Relaxed structures: RbPrSe2

Biaxial strain was applied to RbPrSe2 in the (10-10) plane. Positive strain is tensile. The atoms and the rest of the lattice relaxed, so that the only stress is the imposed one.

RbPrSe2 (R-3m), spin-polarized, relaxed in PBEsol (VASP):
{"group": "R-3m", "cell": {"a": 4.307, "c": 23.592}, "sites": [["Pr", "3b", 0, 0, 0.5], ["Rb", "3a", 0, 0, 0], ["Se", "6c", 0, 0, 0.2334]]}

RbPrSe2 (R-3m), +0.8% biaxial strain in the (10-10) plane, spin-polarized, relaxed in PBEsol (VASP):
{"group": "C2/m", "cell": {"a": 7.442, "b": 4.339, "c": 8.306, "beta": 107.6}, "sites": [["Pr", "2d", 0, 0.5, 0.5], ["Rb", "2a", 0, 0, 0], ["Se", "4i", 0.2329, 0, 0.6987]]}

RbPrSe2 (R-3m), +1.6% biaxial strain in the (10-10) plane, spin-polarized, relaxed in PBEsol (VASP):
{"group": "C2/m", "cell": {"a": 7.401, "b": 4.373, "c": 8.375, "beta": 107.65}, "sites": [["Pr", "2d", 0, 0.5, 0.5], ["Rb", "2a", 0, 0, 0], ["Se", "4i", 0.2325, 0, 0.6978]]}

RbPrSe2 (R-3m), +2.4% biaxial strain in the (10-10) plane, spin-polarized, relaxed in PBEsol (VASP):
{"group": "C2/m", "cell": {"a": 7.339, "b": 4.408, "c": 8.444, "beta": 107.72}, "sites": [["Pr", "2d", 0, 0.5, 0.5], ["Rb", "2a", 0, 0, 0], ["Se", "4i", 0.2322, 0, 0.6975]]}

RbPrSe2 (R-3m), +2.4% biaxial strain in the (10-10) plane, other dimensions held, spin-polarized, relaxed in PBEsol (VASP):
{"group": "C2/m", "cell": {"a": 7.456, "b": 4.408, "c": 8.419, "beta": 107.17}, "sites": [["Pr", "2d", 0, 0.5, 0.5], ["Rb", "2a", 0, 0, 0], ["Se", "4i", 0.2306, 0, 0.6961]]}
